Relaxed structures: TiTaMoIr

In TiTaMoIr, every Ti atom was replaced by Sc, V or Mn. Each began in the structure of TiTaMoIr, and the atoms and the lattice relaxed within its symmetry.

TiTaMoIr (F-43m), relaxed in PBEsol (our DFT code):
{"group": "F-43m", "cell": {"a": 6.268}, "sites": [["Ir", "4d", 0.25, 0.25, 0.75], ["Mo", "4c", 0.25, 0.25, 0.25], ["Ta", "4b", 0, 0, 0.5], ["Ti", "4a", 0, 0, 0]]}

TiTaMoIr (F-43m), relaxed in WC (Quantum ESPRESSO):
{"group": "F-43m", "cell": {"a": 6.278}, "sites": [["Ir", "4d", 0.25, 0.25, 0.75], ["Mo", "4c", 0.25, 0.25, 0.25], ["Ta", "4b", 0, 0, 0.5], ["Ti", "4a", 0, 0, 0]]}

TiTaMoIr (F-43m), relaxed in MS-B86bl (VASP):
{"group": "F-43m", "cell": {"a": 6.296}, "sites": [["Ir", "4d", 0.25, 0.25, 0.75], ["Mo", "4c", 0.25, 0.25, 0.25], ["Ta", "4b", 0, 0, 0.5], ["Ti", "4a", 0, 0, 0]]}

TiTaMoIr (F-43m), relaxed in HSE06 (our DFT code):
{"group": "F-43m", "cell": {"a": 6.287}, "sites": [["Ir", "4d", 0.25, 0.25, 0.75], ["Mo", "4c", 0.25, 0.25, 0.25], ["Ta", "4b", 0, 0, 0.5], ["Ti", "4a", 0, 0, 0]]}

ScTaMoIr (F-43m), relaxed in PBEsol (our DFT code):
{"group": "F-43m", "cell": {"a": 6.367}, "sites": [["Ir", "4d", 0.25, 0.25, 0.75], ["Mo", "4c", 0.25, 0.25, 0.25], ["Sc", "4a", 0, 0, 0], ["Ta", "4b", 0, 0, 0.5]]}

ScTaMoIr (F-43m), relaxed in WC (Quantum ESPRESSO):
{"group": "F-43m", "cell": {"a": 6.377}, "sites": [["Ir", "4d", 0.25, 0.25, 0.75], ["Mo", "4c", 0.25, 0.25, 0.25], ["Sc", "4a", 0, 0, 0], ["Ta", "4b", 0, 0, 0.5]]}

ScTaMoIr (F-43m), relaxed in MS-B86bl (VASP):
{"group": "F-43m", "cell": {"a": 6.409}, "sites": [["Ir", "4d", 0.25, 0.25, 0.75], ["Mo", "4c", 0.25, 0.25, 0.25], ["Sc", "4a", 0, 0, 0], ["Ta", "4b", 0, 0, 0.5]]}

ScTaMoIr (F-43m), relaxed in HSE06 (our DFT code):
{"group": "F-43m", "cell": {"a": 6.399}, "sites": [["Ir", "4d", 0.25, 0.25, 0.75], ["Mo", "4c", 0.25, 0.25, 0.25], ["Sc", "4a", 0, 0, 0], ["Ta", "4b", 0, 0, 0.5]]}

VTaMoIr (F-43m), relaxed in PBEsol (our DFT code):
{"group": "F-43m", "cell": {"a": 6.2}, "sites": [["Ir", "4d", 0.25, 0.25, 0.75], ["Mo", "4c", 0.25, 0.25, 0.25], ["Ta", "4b", 0, 0, 0.5], ["V", "4a", 0, 0, 0]]}

VTaMoIr (F-43m), relaxed in WC (Quantum ESPRESSO):
{"group": "F-43m", "cell": {"a": 6.21}, "sites": [["Ir", "4d", 0.25, 0.25, 0.75], ["Mo", "4c", 0.25, 0.25, 0.25], ["Ta", "4b", 0, 0, 0.5], ["V", "4a", 0, 0, 0]]}

VTaMoIr (F-43m), relaxed in MS-B86bl (VASP):
{"group": "F-43m", "cell": {"a": 6.223}, "sites": [["Ir", "4d", 0.25, 0.25, 0.75], ["Mo", "4c", 0.25, 0.25, 0.25], ["Ta", "4b", 0, 0, 0.5], ["V", "4a", 0, 0, 0]]}

VTaMoIr (F-43m), relaxed in HSE06 (our DFT code):
{"group": "F-43m", "cell": {"a": 6.211}, "sites": [["Ir", "4d", 0.25, 0.25, 0.75], ["Mo", "4c", 0.25, 0.25, 0.25], ["Ta", "4b", 0, 0, 0.5], ["V", "4a", 0, 0, 0]]}

MnTaMoIr (F-43m), spin-polarized, relaxed in WC (Quantum ESPRESSO):
{"group": "F-43m", "cell": {"a": 6.196}, "sites": [["Ir", "4d", 0.25, 0.25, 0.75], ["Mn", "4a", 0, 0, 0], ["Mo", "4c", 0.25, 0.25, 0.25], ["Ta", "4b", 0, 0, 0.5]]}

MnTaMoIr (F-43m), spin-polarized, relaxed in MS-B86bl (VASP) (doubtful):
{"group": "F-43m", "cell": {"a": 6.224}, "sites": [["Ir", "4d", 0.25, 0.25, 0.75], ["Mn", "4a", 0, 0, 0], ["Mo", "4c", 0.25, 0.25, 0.25], ["Ta", "4b", 0, 0, 0.5]]}

ScTaMoIr (F-43m), held on the lattice of TiTaMoIr, relaxed in r2SCAN (our DFT code):
{"group": "F-43m", "cell": {"a": 6.306}, "sites": [["Ir", "4d", 0.25, 0.25, 0.75], ["Mo", "4c", 0.25, 0.25, 0.25], ["Sc", "4a", 0, 0, 0], ["Ta", "4b", 0, 0, 0.5]]}

ScTaMoIr (F-43m), held on the lattice of TiTaMoIr, relaxed in PBEsol (our DFT code):
{"group": "F-43m", "cell": {"a": 6.268}, "sites": [["Ir", "4d", 0.25, 0.25, 0.75], ["Mo", "4c", 0.25, 0.25, 0.25], ["Sc", "4a", 0, 0, 0], ["Ta", "4b", 0, 0, 0.5]]}

ScTaMoIr (F-43m), held on the lattice of TiTaMoIr, relaxed in WC (Quantum ESPRESSO):
{"group": "F-43m", "cell": {"a": 6.278}, "sites": [["Ir", "4d", 0.25, 0.25, 0.75], ["Mo", "4c", 0.25, 0.25, 0.25], ["Sc", "4a", 0, 0, 0], ["Ta", "4b", 0, 0, 0.5]]}

ScTaMoIr (F-43m), held on the lattice of TiTaMoIr, relaxed in MS-B86bl (VASP):
{"group": "F-43m", "cell": {"a": 6.296}, "sites": [["Ir", "4d", 0.25, 0.25, 0.75], ["Mo", "4c", 0.25, 0.25, 0.25], ["Sc", "4a", 0, 0, 0], ["Ta", "4b", 0, 0, 0.5]]}

ScTaMoIr (F-43m), held on the lattice of TiTaMoIr, relaxed in HSE06 (our DFT code):
{"group": "F-43m", "cell": {"a": 6.287}, "sites": [["Ir", "4d", 0.25, 0.25, 0.75], ["Mo", "4c", 0.25, 0.25, 0.25], ["Sc", "4a", 0, 0, 0], ["Ta", "4b", 0, 0, 0.5]]}
